Crystal record: Ti5Ta (Amm2)

This crystal was modelled from Ti5Nb (Amm2) by replacing Nb by Ta.

How was it computed?
The geometry is from r2SCAN (VASP, 500 eV cutoff) under symmetry constraints. Single-point runs followed with LDA (VASP). Values from PBEsol (GPAW) and the machine-learned potential PET-OMat-S follow a separate relaxation.

Computing times, on virtual CPUs of a shared Intel Xeon server
Method | k-points | One run
r2SCAN (VASP) | 11×8×11 | not given
r2SCAN (GPAW) | 11×8×11 | 17 min on 8 CPUs
PBEsol (GPAW) | 11×8×11 | 3.6 min on 8 CPUs
LDA (VASP) | 11×8×11 | not given
rSCAN (VASP) | 11×8×11 | not given
PET-OMat-S | n/a | under 1 s on 1 CPU
One run is the wall time to compute the 6-atom cell from scratch, at fixed geometry with those k-points, plus any analysis of its bands, orbitals and charges, which differs between methods.

The density of states is a broadened average over interpolated bands, and can be 20% or more from the value at the Fermi level itself.

Where are the atoms?
data_Ti5Ta
_symmetry_space_group_name_H-M 'Amm2'
_symmetry_Int_Tables_number 38
_cell_length_a 4.688
_cell_length_b 3.004
_cell_length_c 14.92
_cell_angle_alpha 90
_cell_angle_beta 90
_cell_angle_gamma 90
loop_
_atom_site_label
_atom_site_fract_x
_atom_site_fract_y
_atom_site_fract_z
Ti1 0 0 0.0049
Ti2 0 0 0.6728
Ti3 0 0 0.3396
Ti4 0.5 0 0.7936
Ti5 0.5 0 0.1271
Ta1 0.5 0 0.462

What is known of its stability?
At 0 K, PET-OMat-S finds no imaginary vibration in a supercell of 48 atoms. In r2SCAN it is unstable against its elements.

What does the calculation predict?
Formation energy (eV/atom): r2SCAN gives 0.058, PBEsol gives 0.056, PET-OMat-S gives 0.046
Volume per atom (Å³): r2SCAN gives 17.51, PBEsol gives 16.89, PET-OMat-S gives 17.52
Bulk modulus (GPa): PET-OMat-S gives 116
Density of states at E_F (states/eV per atom): r2SCAN gives 1.25, PBEsol gives 1.40, LDA gives 1.47

It has no band gap in r2SCAN, and the states at the Fermi level are mainly Ti d.